Relaxed structures: CuIr2S4

One point defect at a time was put into CuIr2S4: Ir vacancy; C interstitial. The perfect cell has 28 atoms. Its lattice was held, and the atoms relaxed.

CuIr2S4 (I41/amd), relaxed in PBE (VASP):
{"group": "I4_1/amd", "origin": 2, "cell": {"a": 7.023, "c": 9.932}, "sites": [["Cu", "4a", 0, 0.25, 0.875], ["Ir", "8d", 0, 0, 0.5], ["S", "16h", 0, 0.0212, 0.2607]]}

A neutral Ir vacancy in CuIr2S4 (I41/amd), 28-atom cell, relaxed in PBE (VASP):
{"group": "P2/m", "cell": {"a": 7.023, "b": 7.023, "c": 9.932, "beta": 90.0}, "sites": [["Cu", "2m", 0.2428, 0, 0.3831], ["Cu", "2n", 0.2315, 0.5, 0.12], ["Ir", "1a", 0, 0, 0], ["Ir", "1f", 0, 0.5, 0.5], ["Ir", "1h", 0.5, 0.5, 0.5], ["Ir", "4o", 0.2687, 0.2431, 0.7563], ["S", "2m", 0.0298, 0, 0.7611], ["S", "2m", 0.4922, 0, 0.7465], ["S", "2n", 0.0365, 0.5, 0.7383], ["S", "2n", 0.491, 0.5, 0.741], ["S", "4o", 0.2405, 0.2364, 0.9887], ["S", "4o", 0.2496, 0.273, 0.5141]]}

A neutral C interstitial in CuIr2S4 (I41/amd), 28-atom cell, relaxed in PBE (VASP):
29
Lattice="4.9659 0 4.9659 4.9659 0 -4.9659 0 9.9317 0" pbc="T T T"
S 3.863 6.411 -3.846
S 5.932 3.731 -3.746
Ir 6.148 6.131 -3.674
S 3.722 1.468 -3.554
S 6.366 8.519 -3.558
C 4.051 3.357 -3.387
Cu 2.491 7.51 -2.381
S 3.684 3.559 -1.472
S 1.409 1.289 -1.293
S 6.342 6.294 -1.311
Ir 3.776 1.215 -1.207
Ir 1.222 3.637 -1.209
Ir 6.261 8.675 -1.175
S 6.153 1.095 -1.086
S 1.172 6.058 -1.091
S 3.889 8.788 -1.073
Cu 4.96 4.975 -0.033
Cu 0.11 9.872 0.026
Ir 7.801 4.493 0.442
S 3.909 1.067 1.157
S 6.142 8.798 1.188
Ir 6.281 1.249 1.304
S 3.589 6.283 1.315
Ir 3.77 8.659 1.277
S 6.047 3.557 1.429
Cu 2.475 2.366 2.448
S 3.884 3.826 3.525
Ir 3.795 6.247 3.677
S 3.661 8.604 3.651
